Relaxed structures: Pu

Films of Pu were cut with (001), (010), (100) or (110) faces. Each has the bulk's composition, and bare surfaces. The in-plane lattice was held at the bulk's, and all atoms relaxed.

Pu (Fddd), relaxed in PBEsol+SOC (doubtful: it relaxed to a cell whose proportions differ from the given one's by over 8%):
{"group": "Fddd", "origin": 2, "cell": {"a": 3.388, "b": 5.558, "c": 7.201}, "sites": [["Pu", "8a", 0.125, 0.125, 0.125]]}

The (001) surface of Pu (Fddd), 10.5 Å film, relaxed in r2SCAN:
6
Lattice="3.3218 0.0433 0 -1.3952 3.0149 0 0 0 21.7713" pbc="T T F"
Pu 0.963 1.529 6.709
Pu 1.661 0.022 8.279
Pu 0 0 10.048
Pu -0.698 1.507 11.724
Pu 0.963 1.529 13.493
Pu 1.661 0.022 15.063

The (001) surface of Pu (Fddd), 10.5 Å film, relaxed in PBEsol:
6
Lattice="3.2596 0.0002 0 -1.4072 2.9402 0 0 0 21.7713" pbc="T T F"
Pu 0.926 1.47 6.589
Pu 1.63 0 8.219
Pu 0 0 10.027
Pu -0.704 1.47 11.744
Pu 0.926 1.47 13.552
Pu 1.63 0 15.183

The (001) surface of Pu (Fddd), 10.5 Å film, relaxed in PBEsol+SOC:
6
Lattice="3.2541 -0.048 0 -1.4482 2.9144 0 0 0 21.7713" pbc="T T F"
Pu 0.903 1.433 6.456
Pu 1.627 -0.024 8.157
Pu 0 0 10
Pu -0.724 1.457 11.771
Pu 0.903 1.433 13.615
Pu 1.627 -0.024 15.316

The (010) surface of Pu (Fddd), 9.7 Å film, relaxed in PBEsol+SOC:
7
Lattice="3.3879 0 0 -1.6939 3.6005 0 0 0 21.274" pbc="T T F"
Pu 1.694 0 6.555
Pu 0.847 1.8 7.837
Pu 0 0 9.249
Pu -0.847 1.8 10.637
Pu 1.694 0 12.024
Pu 0.847 1.8 13.436
Pu 0 0 14.719

The (100) surface of Pu (Fddd), 9.6 Å film, relaxed in r2SCAN:
11
Lattice="4.4202 0.071 0 -0.9748 4.312 0 0 0 21.6875" pbc="T T F"
Pu -0.487 2.156 6.458
Pu 1.723 2.192 7.291
Pu 2.21 0.036 8.124
Pu 0 0 9.025
Pu -0.487 2.156 9.947
Pu 1.723 2.192 10.844
Pu 2.21 0.036 11.74
Pu 0 0 12.662
Pu -0.487 2.156 13.563
Pu 1.723 2.192 14.396
Pu 2.21 0.036 15.23

The (100) surface of Pu (Fddd), 9.6 Å film, relaxed in PBEsol:
11
Lattice="4.4627 -0.0001 0 -1.054 4.3365 0 0 0 21.6875" pbc="T T F"
Pu -0.527 2.168 6.638
Pu 1.704 2.168 7.407
Pu 2.231 0 8.211
Pu 0 0 9.085
Pu -0.527 2.168 9.995
Pu 1.704 2.168 10.844
Pu 2.231 0 11.692
Pu 0 0 12.602
Pu -0.527 2.168 13.476
Pu 1.704 2.168 14.28
Pu 2.231 0 15.049

The (100) surface of Pu (Fddd), 9.6 Å film, relaxed in PBEsol+SOC:
11
Lattice="4.5479 -0.0405 0 -1.1133 4.4097 0 0 0 21.6875" pbc="T T F"
Pu -0.557 2.205 6.703
Pu 1.717 2.185 7.515
Pu 2.274 -0.02 8.28
Pu 0 0 9.136
Pu -0.557 2.205 10.019
Pu 1.717 2.185 10.844
Pu 2.274 -0.02 11.668
Pu 0 0 12.552
Pu -0.557 2.205 13.408
Pu 1.717 2.185 14.172
Pu 2.274 -0.02 14.984

The (110) surface of Pu (Fddd), 10.3 Å film, relaxed in r2SCAN:
14
Lattice="6.8623 0 0 0 3.3218 0 0 0 21.8205" pbc="T T F"
Pu 5.107 0.839 6.469
Pu 3.471 2.5 6.469
Pu 0.013 1.563 7.853
Pu 1.702 3.224 7.853
Pu 3.422 0.511 9.4
Pu 5.156 2.172 9.4
Pu 1.712 1.208 10.91
Pu 0.003 2.868 10.91
Pu 5.156 0.243 12.421
Pu 3.422 1.904 12.421
Pu 0.013 0.852 13.968
Pu 1.702 2.513 13.968
Pu 5.107 1.576 15.352
Pu 3.471 3.237 15.352

The (110) surface of Pu (Fddd), 10.3 Å film, relaxed in PBEsol:
14
Lattice="7.0171 0 0 0 3.2596 0 0 0 21.8205" pbc="T T F"
Pu 5.219 0.707 6.592
Pu 3.553 2.337 6.592
Pu 0.015 1.446 7.95
Pu 1.74 3.076 7.95
Pu 3.499 0.468 9.447
Pu 5.273 2.098 9.447
Pu 1.751 1.185 10.91
Pu 0.004 2.815 10.91
Pu 5.273 0.272 12.373
Pu 3.499 1.902 12.373
Pu 0.015 0.924 13.871
Pu 1.74 2.554 13.871
Pu 3.553 0.033 15.228
Pu 5.219 1.662 15.228

The (110) surface of Pu (Fddd), 10.3 Å film, relaxed in PBEsol+SOC:
14
Lattice="7.201 0 0 0 3.2552 0 0 0 21.8205" pbc="T T F"
Pu 5.356 0.587 6.665
Pu 3.646 2.214 6.665
Pu 0.018 1.352 8.001
Pu 1.782 2.979 8.001
Pu 3.587 0.429 9.471
Pu 5.414 2.057 9.471
Pu 1.797 1.183 10.91
Pu 0.004 2.811 10.91
Pu 5.414 0.31 12.349
Pu 3.587 1.937 12.349
Pu 0.018 1.015 13.819
Pu 1.782 2.643 13.819
Pu 3.646 0.152 15.155
Pu 5.356 1.78 15.155
